Relaxed structures: MgHg5SeTe5

In MgHg5SeTe5, one Te atom in 15 (site 2 of 5) was replaced by P or Sb. All runs used one cell of 36 atoms, in which the atoms and the lattice relaxed.

MgHg5SeTe5 (P1), relaxed in r2SCAN+D3(BJ):
36
Lattice="2.0878 4.5669 -8.8776 7.8107 2.2842 8.8737 9.9007 -6.8542 -0.0058" pbc="T T T"
Hg 8.427 -0.003 -7.409
Te 12.998 -2.287 -6.35
Hg 4.699 2.283 -5.941
Te 9.368 -0.003 -4.749
Hg 10.975 -2.287 -4.373
Hg 10.974 2.281 -4.372
Te 15.531 -0.003 -3.3
Te 5.631 2.283 -3.295
Hg 7.221 -0.001 -2.899
Hg 7.22 4.567 -2.899
Se 11.954 -2.287 -1.847
Se 2.054 -0.001 -1.842
Se 11.953 2.282 -1.847
Hg 13.373 -0.003 -1.472
Hg 3.473 2.283 -1.467
Te 8.478 -4.569 -0.379
Te 8.477 0 -0.378
Te 8.476 4.568 -0.377
Mg 10.037 -2.284 -0.141
Mg 0.137 0.002 -0.135
Mg 10.036 2.284 -0.14
Te 4.715 -2.285 1.072
Te 14.615 -0.003 1.067
Te 4.715 2.283 1.073
Hg 16.238 -2.287 1.464
Hg 6.338 -0.001 1.469
Te 10.909 -2.285 2.528
Te 10.909 2.283 2.528
Hg 12.511 -4.57 2.931
Hg 12.511 -0.001 2.932
Te 17.179 -2.287 4.124
Te 7.279 -0.001 4.129
Hg 8.886 2.283 4.506
Te 13.443 -0.001 5.578
Hg 15.033 -2.286 5.974
Hg 11.284 -0.001 7.407

P substituting for Te (site 2 of 5) in MgHg5SeTe5 (P1), 1 in 15, relaxed in r2SCAN:
36
Lattice="2.0871 4.5683 -8.8869 7.8121 2.2687 8.8756 9.8926 -6.8274 0.0079" pbc="T T T"
Hg 8.388 -0.014 -7.438
Te 12.943 -2.25 -6.308
Hg 4.65 2.288 -5.957
Te 9.389 -0.018 -4.777
Hg 10.769 -2.51 -4.424
Hg 10.992 2.286 -4.377
Te 15.576 0.073 -3.281
Te 5.626 2.286 -3.306
Hg 7.232 0.002 -2.937
Hg 7.222 4.574 -2.899
Se 11.911 -2.279 -1.894
Se 2.032 0.011 -1.885
Se 11.958 2.279 -1.84
Hg 13.375 -0.036 -1.485
Hg 3.455 2.287 -1.452
Te 8.441 -4.558 -0.417
Te 8.446 0.005 -0.375
Te 8.423 4.564 -0.336
Mg 10.022 -2.286 -0.136
Mg 0.141 -0.003 -0.128
Mg 10.024 2.294 -0.129
Te 4.691 -2.269 1.077
Te 14.617 -0.062 1.076
Te 4.735 2.34 1.084
Hg 6.311 0.028 1.511
Hg 16.369 -2.264 1.797
Te 10.926 -2.278 2.537
Te 10.858 2.268 2.567
Hg 12.535 -4.585 2.971
Hg 12.53 0.034 2.967
P 17.199 -2.274 4.128
Te 7.31 0.034 4.156
Hg 8.7 2.536 4.473
Te 13.501 -0.063 5.591
Hg 15.326 -2.287 5.743
Hg 11.295 0.022 7.378

P substituting for Te (site 2 of 5) in MgHg5SeTe5 (P1), 1 in 15, relaxed in PBEsol:
36
Lattice="2.0722 4.5278 -8.8164 7.7364 2.2481 8.8002 9.8095 -6.7772 -0.0004" pbc="T T T"
Hg 8.308 -0.018 -7.373
Te 12.83 -2.244 -6.256
Hg 4.612 2.266 -5.907
Te 9.312 -0.033 -4.745
Hg 10.688 -2.494 -4.379
Hg 10.88 2.261 -4.345
Te 15.452 0.062 -3.27
Te 5.589 2.265 -3.284
Hg 7.179 -0.001 -2.921
Hg 7.172 4.534 -2.883
Se 11.837 -2.265 -1.907
Se 2.042 0.009 -1.891
Se 11.873 2.253 -1.852
Hg 13.273 -0.031 -1.485
Hg 3.438 2.268 -1.447
Te 8.349 -4.53 -0.417
Te 8.357 0 -0.373
Te 8.325 4.524 -0.328
Mg 9.944 -2.275 -0.154
Mg 0.15 -0.005 -0.136
Mg 9.941 2.275 -0.139
Te 4.645 -2.255 1.068
Te 14.479 -0.07 1.063
Te 4.682 2.316 1.079
Hg 6.243 0.022 1.496
Hg 16.193 -2.256 1.767
Te 10.821 -2.266 2.518
Te 10.755 2.245 2.552
Hg 12.41 -4.55 2.94
Hg 12.404 0.024 2.935
P 17.043 -2.264 4.08
Te 7.246 0.036 4.115
Hg 8.625 2.509 4.445
Te 13.387 -0.068 5.533
Hg 15.183 -2.271 5.694
Hg 11.202 0.012 7.308

P substituting for Te (site 2 of 5) in MgHg5SeTe5 (P1), 1 in 15, relaxed in r2SCAN+D3(BJ):
36
Lattice="2.076 4.5421 -8.8335 7.761 2.254 8.8191 9.8295 -6.7852 0.0069" pbc="T T T"
Hg 8.34 -0.013 -7.392
Te 12.859 -2.23 -6.273
Hg 4.618 2.275 -5.928
Te 9.329 -0.017 -4.747
Hg 10.705 -2.491 -4.396
Hg 10.926 2.273 -4.359
Te 15.474 0.078 -3.259
Te 5.583 2.272 -3.288
Hg 7.182 0.004 -2.918
Hg 7.169 4.545 -2.883
Se 11.837 -2.262 -1.888
Se 2.021 0.009 -1.876
Se 11.881 2.267 -1.833
Hg 13.283 -0.029 -1.476
Hg 3.427 2.272 -1.441
Te 8.389 -4.53 -0.415
Te 8.396 0.006 -0.374
Te 8.373 4.538 -0.337
Mg 9.96 -2.271 -0.14
Mg 0.141 -0.003 -0.128
Mg 9.96 2.281 -0.131
Te 4.665 -2.255 1.071
Te 14.528 -0.063 1.064
Te 4.711 2.329 1.072
Hg 6.277 0.029 1.504
Hg 16.27 -2.248 1.78
Te 10.859 -2.264 2.514
Te 10.785 2.25 2.547
Hg 12.461 -4.557 2.949
Hg 12.456 0.034 2.947
P 17.09 -2.259 4.101
Te 7.263 0.035 4.136
Hg 8.649 2.519 4.446
Te 13.412 -0.066 5.56
Hg 15.224 -2.274 5.706
Hg 11.218 0.018 7.335

Sb substituting for Te (site 2 of 5) in MgHg5SeTe5 (P1), 1 in 15, relaxed in r2SCAN:
36
Lattice="2.0997 4.6067 -8.9451 7.8576 2.2758 8.9271 9.9493 -6.8709 0.0145" pbc="T T T"
Hg 8.442 0 -7.416
Te 13.073 -2.233 -6.367
Hg 4.662 2.304 -6.003
Te 9.433 0.018 -4.763
Hg 10.988 -2.36 -4.4
Te 15.605 0.03 -3.296
Te 5.647 2.302 -3.341
Hg 7.259 4.595 -2.989
Hg 7.252 0.015 -2.934
Se 12.006 2.307 -1.867
Se 12 -2.285 -1.837
Se 2.075 -0.017 -1.84
Hg 13.416 0.006 -1.478
Hg 3.482 2.291 -1.483
Te 8.474 -4.586 -0.352
Te 8.499 0.004 -0.384
Te 8.513 4.598 -0.439
Mg 10.064 -2.301 -0.121
Mg 0.136 0.007 -0.126
Mg 10.077 2.301 -0.141
Te 4.729 -2.297 1.112
Te 14.688 -0.017 1.062
Te 4.762 2.332 1.053
Hg 6.344 0.018 1.482
Hg 16.426 -2.262 1.571
Te 10.99 -2.294 2.557
Te 10.958 2.262 2.553
Hg 12.64 -4.577 2.971
Hg 12.615 0.004 2.976
Te 7.342 0.005 4.138
Sb 17.279 -2.286 4.156
Hg 8.951 -2.289 4.52
Hg 8.888 2.391 4.562
Te 13.53 -0.028 5.633
Hg 15.219 -2.318 5.939
Hg 11.371 -0.026 7.478

Sb substituting for Te (site 2 of 5) in MgHg5SeTe5 (P1), 1 in 15, relaxed in PBEsol:
36
Lattice="2.0833 4.5684 -8.873 7.7859 2.2534 8.8509 9.8688 -6.8212 0.0098" pbc="T T T"
Hg 8.356 0 -7.355
Te 12.962 -2.23 -6.308
Hg 4.631 2.284 -5.943
Te 9.356 0.01 -4.731
Hg 10.9 -2.333 -4.359
Hg 10.951 2.293 -4.38
Te 15.489 0.022 -3.282
Te 5.612 2.281 -3.311
Hg 7.208 4.557 -2.969
Hg 7.202 0.012 -2.918
Se 2.077 -0.015 -1.85
Se 11.931 2.282 -1.871
Se 11.927 -2.274 -1.849
Hg 13.321 0.002 -1.478
Hg 3.46 2.27 -1.476
Te 8.412 0 -0.381
Te 8.419 4.555 -0.431
Te 8.386 -4.556 -0.348
Mg 9.987 -2.288 -0.137
Mg 0.141 0.007 -0.133
Mg 10.001 2.279 -0.145
Te 4.682 -2.28 1.102
Te 14.554 -0.024 1.054
Te 4.708 2.304 1.051
Hg 16.249 -2.257 1.536
Hg 6.281 0.01 1.471
Te 10.89 -2.283 2.54
Te 10.867 2.239 2.541
Hg 12.514 -4.546 2.945
Hg 12.496 -0.008 2.953
Sb 17.13 -2.279 4.105
Te 7.28 -0.001 4.099
Hg 8.81 2.353 4.515
Te 13.424 -0.035 5.581
Hg 15.09 -2.301 5.894
Hg 11.276 -0.024 7.404

Sb substituting for Te (site 2 of 5) in MgHg5SeTe5 (P1), 1 in 15, relaxed in r2SCAN+D3(BJ):
36
Lattice="2.0885 4.5812 -8.8915 7.8057 2.2597 8.8695 9.8854 -6.828 0.0143" pbc="T T T"
Hg 8.394 0.001 -7.365
Te 12.991 -2.211 -6.334
Hg 4.631 2.293 -5.97
Te 9.374 0.019 -4.728
Hg 10.925 -2.344 -4.378
Te 15.499 0.033 -3.274
Te 5.604 2.289 -3.321
Hg 7.207 4.568 -2.976
Hg 7.2 0.017 -2.915
Se 11.928 2.297 -1.86
Se 11.923 -2.271 -1.83
Se 2.062 -0.019 -1.832
Hg 13.318 0.01 -1.467
Hg 3.45 2.275 -1.473
Te 8.449 0.004 -0.383
Te 8.464 4.572 -0.445
Te 8.42 -4.558 -0.348
Mg 9.999 -2.287 -0.125
Mg 0.135 0.009 -0.127
Mg 10.013 2.288 -0.142
Te 14.598 -0.018 1.05
Te 4.739 2.322 1.039
Te 4.702 -2.283 1.109
Hg 6.308 0.019 1.472
Hg 16.329 -2.246 1.553
Te 10.921 -2.281 2.533
Te 10.888 2.243 2.531
Hg 12.569 -4.547 2.949
Hg 12.542 0.001 2.956
Sb 17.164 -2.273 4.13
Te 7.294 0.005 4.114
Hg 8.897 -2.275 4.485
Hg 8.836 2.374 4.526
Te 13.438 -0.03 5.602
Hg 15.115 -2.307 5.904
Hg 11.292 -0.028 7.437
